Relaxed structures: Mn2GeS4

In Mn2GeS4, one S atom in 16 was replaced by N, As or Br. All runs used one cell of 28 atoms, in which the atoms and the lattice relaxed.

Mn2GeS4 (I41/amd), spin-polarized, relaxed in PBEsol:
{"group": "I4_1/amd", "origin": 2, "cell": {"a": 6.919, "c": 9.792}, "sites": [["Ge", "4b", 0, 0.25, 0.375], ["Mn", "8c", 0, 0, 0], ["S", "16h", 0, 0.0316, 0.7659]]}

N substituting for S in Mn2GeS4 (I41/amd), 1 in 16, spin-polarized, relaxed in PBEsol:
28
Lattice="0 4.8065 -4.8065 0.0482 4.8652 4.8652 9.6878 0.0483 0.0483" pbc="T T T"
Mn 3.612 3.64 -3.585
S 1.303 3.525 -3.5
Ge 7.332 2.567 -2.24
S 1.303 1.306 -1.282
S 3.494 3.479 -1.327
S 6.216 6.158 -1.32
Mn 3.612 1.221 -1.166
Mn 1.234 3.612 -1.195
Mn 8.473 6.293 -1.172
S 1.094 5.96 -0.993
S 8.676 3.94 -0.866
Ge 4.815 4.859 0.053
S 3.799 1.103 1.103
S 6.013 8.605 1.107
Mn 6.081 1.226 1.226
S 1.094 3.813 1.153
S 8.631 6.032 1.225
S 8.364 1.333 1.333
Mn 1.257 6.126 1.32
S 6.216 3.486 1.351
S 3.501 6.244 1.438
Mn 8.473 3.634 1.487
Ge 2.515 2.507 2.507
N 8.283 3.423 3.423
Mn 6.335 3.606 3.606
S 3.957 3.822 3.822
S 6.013 5.914 3.798
Ge 9.407 4.579 4.579

As substituting for S in Mn2GeS4 (I41/amd), 1 in 16, spin-polarized, relaxed in PBEsol:
28
Lattice="0 4.921 -4.921 -0.042 4.8822 4.8822 9.8193 -0.0422 -0.0422" pbc="T T T"
S 5.963 3.877 -3.844
S 1.401 3.552 -3.535
S 1.401 1.386 -1.369
S 3.49 3.505 -1.416
S 6.303 6.305 -1.378
Mn 1.182 3.663 -1.258
Mn 8.594 5.998 -1.279
S 8.695 3.682 -1.239
S 1.052 5.941 -1.079
S 5.963 1.077 -1.044
Ge 4.904 4.879 -0.042
Ge 0.047 0.051 0.051
S 1.052 3.842 1.02
S 8.772 5.9 0.979
S 3.855 1.06 1.06
Mn 8.594 3.642 1.077
Mn 6.151 1.24 1.24
Mn 1.238 6.133 1.212
Mn 3.645 8.567 1.157
S 3.537 6.268 1.347
S 8.463 1.37 1.37
S 6.303 3.543 1.384
Ge 7.263 7.219 2.298
Ge 2.37 2.389 2.389
As 8.414 3.482 3.482
Mn 3.645 6.078 3.646
Mn 6.011 3.68 3.68
S 3.707 3.779 3.779

Br substituting for S in Mn2GeS4 (I41/amd), 1 in 16, spin-polarized, relaxed in PBEsol:
28
Lattice="0 5.1591 -5.1591 -0.3764 4.8692 4.8692 10.2597 -0.3726 -0.3726" pbc="T T T"
Mn 3.866 3.733 -3.969
S 1.525 3.647 -3.734
S 6.431 6.245 -1.868
S 8.847 3.33 -1.829
Mn 8.748 5.767 -1.789
S 1.525 1.425 -1.512
Mn 3.866 1.19 -1.426
S 3.837 3.721 -1.438
Mn 1.257 3.763 -1.396
S 0.866 6.087 -1.319
Ge 5.172 5.059 -0.1
Ge 0.455 0.493 0.493
S 8.911 5.704 0.545
Mn 8.748 3.37 0.608
S 5.811 8.666 0.581
S 3.974 0.901 0.901
S 0.866 3.84 0.928
Mn 6.281 0.959 0.959
Mn 0.999 6.174 1.015
S 8.622 1.082 1.082
S 6.431 3.291 1.086
S 3.341 6.268 1.109
Ge 7.063 6.883 1.724
Ge 2.176 2.123 2.123
Mn 5.876 3.384 3.384
S 3.449 3.497 3.497
Br 8.858 3.517 3.517
S 5.811 5.74 3.507
